Relaxed structures: InAl3N3As

One point defect at a time was put into strained InAl3N3As: As-on-N antisite (next to 1 Al); As-on-Al antisite (next to 1 N); As vacancy. The perfect cell has 32 atoms. Its lattice was held, and the atoms relaxed.

InAl3N3As (P3m1), under +3% of biaxial strain in the (0001) plane (on the ordered crystal's own axes), relaxed in PBEsol (VASP):
{"group": "P3m1", "cell": {"a": 3.481, "c": 11.249}, "sites": [["Al", "1a", 0, 0, 0.2192], ["Al", "1a", 0, 0, 0.75], ["Al", "1c", "2/3", "1/3", 0.5461], ["As", "1c", "2/3", "1/3", 0.3259], ["In", "1c", "2/3", "1/3", 0.9864], ["N", "1a", 0, 0, 0.0523], ["N", "1a", 0, 0, 0.5828], ["N", "1c", "2/3", "1/3", 0.7894]]}

A neutral As-on-N antisite (next to 1 Al) in InAl3N3As (P3m1), under +3% of biaxial strain in the (0001) plane (on the ordered crystal's own axes), 32-atom cell, relaxed in PBEsol (VASP):
{"group": "P3m1", "cell": {"a": 6.961, "c": 11.249}, "sites": [["Al", "1a", 0, 0, 0.2543], ["Al", "1a", 0, 0, 0.7111], ["Al", "1b", "1/3", "2/3", 0.4603], ["Al", "3d", 0.007, 0.5035, 0.2541], ["Al", "3d", 0.3364, 0.1682, 0.4472], ["Al", "3d", 0.5002, 0.0004, 0.7864], ["As", "1a", 0, 0, 0.9218], ["As", "1b", "1/3", "2/3", 0.6818], ["As", "3d", 0.3669, 0.1835, 0.6635], ["In", "1b", "1/3", "2/3", 0.0131], ["In", "3d", 0.3548, 0.1774, 0.0281], ["N", "1a", 0, 0, 0.421], ["N", "1b", "1/3", "2/3", 0.2088], ["N", "3d", 0.0077, 0.5039, 0.4188], ["N", "3d", 0.3349, 0.1674, 0.2233], ["N", "3d", 0.5006, 0.0013, 0.9518]]}

A neutral As-on-Al antisite (next to 1 N) in InAl3N3As (P3m1), under +3% of biaxial strain in the (0001) plane (on the ordered crystal's own axes), 32-atom cell, relaxed in PBEsol (VASP):
{"group": "P3m1", "cell": {"a": 6.961, "c": 11.249}, "sites": [["Al", "1a", 0, 0, 0.23], ["Al", "1b", "1/3", "2/3", 0.4563], ["Al", "3d", 0.0008, 0.5004, 0.2509], ["Al", "3d", 0.3295, 0.1647, 0.4269], ["Al", "3d", 0.5038, 0.0076, 0.7806], ["As", "1a", 0, 0, 0.7652], ["As", "1b", "1/3", "2/3", 0.6795], ["As", "3d", 0.342, 0.171, 0.6594], ["In", "1b", "1/3", "2/3", 0.0104], ["In", "3d", 0.3381, 0.169, 0.0206], ["N", "1a", 0, 0, 0.058], ["N", "1a", 0, 0, 0.4037], ["N", "1b", "1/3", "2/3", 0.2048], ["N", "3d", 0.0104, 0.5052, 0.417], ["N", "3d", 0.3528, 0.1764, 0.2252], ["N", "3d", 0.5022, 0.0044, 0.9474]]}

A neutral As vacancy in InAl3N3As (P3m1), under +3% of biaxial strain in the (0001) plane (on the ordered crystal's own axes), 32-atom cell, relaxed in PBEsol (VASP):
{"group": "P3m1", "cell": {"a": 6.961, "c": 11.249}, "sites": [["Al", "1a", 0, 0, 0.4115], ["Al", "1c", "2/3", "1/3", 0.2504], ["Al", "1c", "2/3", "1/3", 0.7765], ["Al", "3d", 0.1422, 0.2843, 0.7799], ["Al", "3d", 0.1745, 0.349, 0.2499], ["Al", "3d", 0.5014, 0.0029, 0.4611], ["As", "3d", 0.0099, 0.5049, 0.6806], ["In", "1a", 0, 0, 0.0244], ["In", "3d", 0.0009, 0.5005, 0.0083], ["N", "1a", 0, 0, 0.2264], ["N", "1c", "2/3", "1/3", 0.4182], ["N", "1c", "2/3", "1/3", 0.9448], ["N", "3d", 0.0023, 0.5011, 0.2088], ["N", "3d", 0.1628, 0.3257, 0.9483], ["N", "3d", 0.1667, 0.3334, 0.4186]]}
